Relaxed structures: Cd2TeS

One point defect at a time was put into Cd2TeS: S-on-Te antisite; S interstitial. The perfect cell has 32 atoms. Its lattice was held, and the atoms relaxed.

A neutral S-on-Te antisite in Cd2TeS (P-4m2), 32-atom cell, relaxed in PBEsol (VASP):
{"group": "I-42m", "cell": {"a": 12.356, "c": 12.259}, "sites": [["Cd", "8i", 0.1158, 0.1158, 0.8718], ["Cd", "8i", 0.1261, 0.1261, 0.3599], ["Cd", "16j", 0.1237, 0.3722, 0.6416], ["S", "2a", 0, 0, 0], ["S", "16j", 0.0002, 0.2469, 0.2457], ["Te", "2b", 0, 0, 0.5], ["Te", "4c", 0, 0.5, 0], ["Te", "8i", 0.2477, 0.2477, 0.9996]]}

A neutral S interstitial in Cd2TeS (P-4m2), 32-atom cell, relaxed in PBEsol (VASP):
{"group": "C2", "cell": {"a": 17.405, "b": 12.356, "c": 12.259, "beta": 134.78}, "sites": [["Cd", "4c", 0.1145, 0.3654, 0.2317], ["Cd", "4c", 0.1145, 0.8814, 0.2284], ["Cd", "4c", 0.1161, 0.6228, 0.0017], ["Cd", "4c", 0.1217, 0.1323, 0.0005], ["Cd", "4c", 0.1232, 0.8807, 0.7292], ["Cd", "4c", 0.1266, 0.6292, 0.5212], ["Cd", "4c", 0.1516, 0.3949, 0.7646], ["Cd", "4c", 0.163, 0.1113, 0.5524], ["S", "2a", 0, 0.2449, 0], ["S", "2a", 0, 0.7515, 0], ["S", "2b", 0, 0.7529, 0.5], ["S", "4c", 0.0741, 0.219, 0.6154], ["S", "4c", 0.2276, 0.4852, 0.2219], ["S", "4c", 0.2344, 0.0126, 0.2386], ["Te", "4c", 0.0018, 0.4974, 0.2625], ["Te", "4c", 0.0047, 0.0102, 0.2667], ["Te", "4c", 0.2389, 0.7526, 0.9878], ["Te", "4c", 0.2418, 0.7552, 0.4924]]}
